Crystal record: TaIrCu (Cmcm)

This crystal was built from ZrIrCu (Cmcm) by replacing Zr by Ta.

The geometry is from r2SCAN (our DFT code, 500 eV cutoff) under symmetry constraints. Values from the hybrid HSE06 (our DFT code), PBEsol (our DFT code) and the hybrid HSEsol+SOC (our DFT code) follow a separate relaxation.

Computing times, on virtual CPUs of a shared AMD EPYC server
Method | k-points | One run
r2SCAN (our DFT code) | 9×9×7 | 54 s on 1 CPU
r2SCAN (GPAW) | 9×9×7 | not given
PBEsol (our DFT code) | 9×9×7 | 41 s on 1 CPU
OFR2 (VASP) | 9×9×7 | not given
r2SCAN+D3(BJ)-ATM (our DFT code) | 9×9×7 | 30 s on 1 CPU
HSE06 (our DFT code) | 7×7×6 | 47 s on 4 CPUs
HSEsol+SOC (our DFT code) | 7×7×6 | 1.9 min on 12 CPUs
One run is the wall time to compute the 6-atom cell from scratch, at fixed geometry with those k-points, plus any analysis of its bands, orbitals and charges, which differs between methods.

HSE06 tends to make a metal's bands too wide and its moments too large, so a GGA is often nearer to measurement. HSEsol+SOC tends to make a metal's bands too wide and its moments too large, so a GGA is often nearer to measurement. HSEsol is HSE06's screened hybrid on PBEsol in place of PBE. The density of states is a broadened average over interpolated bands, and can be 20% or more from the value at the Fermi level itself.

{"space_group": "Cmcm (No. 63)", "abc_angstrom": [4.224, 8.744, 4.92], "angles": [90, 90, 90], "sites": [["Cu", "4a", 0, 0, 0], ["Ta", "4c", 0, 0.7182, 0.25], ["Ir", "4c", 0, 0.3954, 0.25]]}

Property | Method and value
Formation energy (eV/atom) | r2SCAN gives −0.452, HSE06 gives −0.511, PBEsol gives −0.379
Volume per atom (Å³) | r2SCAN gives 15.14, HSE06 gives 15.16, PBEsol gives 14.93, HSEsol+SOC gives 14.82
Bulk modulus (GPa) | HSE06 gives 241, PBEsol gives 248
Density of states at E_F (states/eV per atom) | r2SCAN gives 0.35, HSE06 gives 0.28, PBEsol gives 0.39, HSEsol+SOC gives 0.28
Shear modulus (GPa) | HSE06 gives 98, PBEsol gives 96
Debye temperature from elasticity (K) | HSE06 gives 334, PBEsol gives 330
Highest phonon at Γ (cm⁻¹) | r2SCAN gives 269, HSE06 gives 276, PBEsol gives 274

It has no band gap in r2SCAN. It has none in HSE06 or HSEsol+SOC either.

At 0 K, r2SCAN finds no imaginary vibration at the zone centre.